Computed properties of Li2LuYSe4 (P2/m)

This crystal was derived from Na2LaYSe4 (P2/m) by replacing Na by Li, then replacing La by Lu.

How was it computed?
The geometry is from r2SCAN (our DFT code, 500 eV cutoff) under symmetry constraints. Single-point runs followed with the hybrid HSE06 (VASP). Values from PBEsol (our DFT code) and the machine-learned potential PET-MAD-S 1.6 follow a separate relaxation.

Computing times, on virtual CPUs of a shared AMD EPYC server
Method | k-points | One run
r2SCAN (our DFT code) | 4×6×4 | 52 s on 1 CPU
PBEsol (our DFT code) | 4×6×4 | 30 s on 1 CPU
r2SCAN+D3(BJ) (our DFT code) | 4×6×4 | 30 s on 1 CPU
MGGAC (VASP) | 4×6×4 | not given
DD-PBE0 (VASP) | 2×3×2 | not given
HSE06 (VASP) | 2×3×2 | not given
PET-MAD-S 1.6 | n/a | under 1 s on 1 CPU
One run is the wall time to compute the 8-atom cell from scratch, at fixed geometry with those k-points, plus any analysis of its bands, orbitals and charges, which differs between methods. One run of DD-PBE0 (VASP) leaves out the run for its permittivity.

Where are the atoms?
Monoclinic, P2/m (No. 10), with a = 6.882 Å, b = 4.021 Å, c = 6.963 Å, β = 109.7°
Li 1a (0, 0, 0), 1f (0, 1/2, 1/2)
Se 2m (0.749, 0, 0.245), 2n (0.249, 1/2, 0.245)
Y 1g (1/2, 0, 1/2)
Lu 1e (1/2, 1/2, 0)

Li has 6 Se at 2.81 to 2.85 Å; Y has 6 Se at 2.85 Å; Lu has 6 Se at 2.81 Å.

What does the calculation predict?
Property | r2SCAN | HSE06 | PBEsol | PET-MAD-S 1.6
Band gap (eV) | 2.01 | 2.46 | 1.36 | n/a
Formation energy (eV/atom) | −1.941 | n/a | −1.694 | −1.947
Volume per atom (Å³) | 22.68 | n/a | 21.79 | 22.57
Mean static permittivity | 18.6 | n/a | 18.4 | n/a
Bulk modulus (GPa) | n/a | n/a | 46 | 44
Harmonic-mean hole mass (m_e) | 0.71 | n/a | 0.57 | n/a
Long-wavelength refractive index | 2.46 | n/a | 2.68 | n/a

In r2SCAN the gap is nearly direct; the valence edge is mainly Se p; the conduction edge is mainly Y d and Lu d.

What is known of its stability?
At 0 K, r2SCAN finds no imaginary vibration at the zone centre.